Relaxed structures: TiTaC2

Films of TiTaC2 with (11-20) faces were cut to different thicknesses. Each has the bulk's composition, and bare surfaces. Indices refer to the conventional cell of the ordered crystal (R-3m). On the cubic axes of the simpler crystal in which Ti and Ta aren't told apart, (11-20) is of the type {110}. The in-plane lattice was held at the bulk's, and all atoms relaxed.

The (11-20) surface of TiTaC2 (R-3m), 4.7 Å film, relaxed in PBE:
12
Lattice="5.3891 0 0 -1.8084 5.0957 0 0 0 16.1218" pbc="T T F"
C 0.875 1.294 6.487
C 2.705 3.802 6.487
Ta -0.904 2.548 6.63
Ti 2.695 0 6.664
Ta 0 0 8.061
C 3.575 1.282 8.061
Ti 1.79 2.548 8.061
C 0.005 3.814 8.061
Ti 2.695 0 9.458
Ta -0.904 2.548 9.492
C 0.875 1.294 9.635
C 2.705 3.802 9.635

The (11-20) surface of TiTaC2 (R-3m), 6.2 Å film, relaxed in PBE:
16
Lattice="5.3891 0 0 -1.8084 5.0957 0 0 0 17.6826" pbc="T T F"
C 0.879 1.308 6.522
C 2.701 3.788 6.522
Ti 2.695 0 6.685
Ta -0.904 2.548 6.681
Ta 0 0 7.938
C 3.576 1.283 8.022
Ti 1.79 2.548 7.978
C 0.005 3.813 8.022
Ti 2.695 0 9.705
C 0.909 1.265 9.661
Ta -0.904 2.548 9.745
C 2.671 3.83 9.661
Ta 0 0 11.002
Ti 1.79 2.548 10.997
C 3.606 1.24 11.161
C -0.025 3.856 11.161

The (11-20) surface of TiTaC2 (R-3m), 7.8 Å film, relaxed in PBE:
20
Lattice="5.3891 0 0 -1.8084 5.0957 0 0 0 19.2435" pbc="T T F"
C 0.874 1.3 6.512
C 2.706 3.796 6.512
Ti 2.695 0 6.681
Ta -0.904 2.548 6.668
Ta 0 0 8.001
C 3.571 1.275 8.025
Ti 1.79 2.548 8.023
C 0.01 3.821 8.025
Ti 2.695 0 9.622
C 0.911 1.276 9.622
Ta -0.904 2.548 9.622
C 2.67 3.82 9.622
Ta 0 0 11.243
C 3.571 1.275 11.218
Ti 1.79 2.548 11.22
C 0.01 3.821 11.218
Ti 2.695 0 12.563
Ta -0.904 2.548 12.575
C 0.874 1.3 12.732
C 2.706 3.796 12.732

The (11-20) surface of TiTaC2 (R-3m), 9.4 Å film, relaxed in PBE:
24
Lattice="5.3891 0 0 -1.8084 5.0957 0 0 0 20.8044" pbc="T T F"
C 0.869 1.302 6.51
C 2.711 3.793 6.51
Ti 2.695 0 6.668
Ta -0.904 2.548 6.654
Ta 0 0 7.991
C 3.571 1.274 8.025
Ti 1.79 2.548 8.029
C 0.009 3.821 8.025
Ti 2.695 0 9.647
C 0.913 1.281 9.621
C 2.668 3.815 9.621
Ta -0.904 2.548 9.661
Ta 0 0 11.143
C 3.572 1.267 11.184
Ti 1.79 2.548 11.158
C 0.009 3.829 11.184
Ti 2.695 0 12.776
C 0.914 1.274 12.779
Ta -0.904 2.548 12.814
C 2.667 3.822 12.779
Ti 1.79 2.548 14.137
Ta 0 0 14.151
C 3.615 1.246 14.295
C -0.035 3.85 14.295
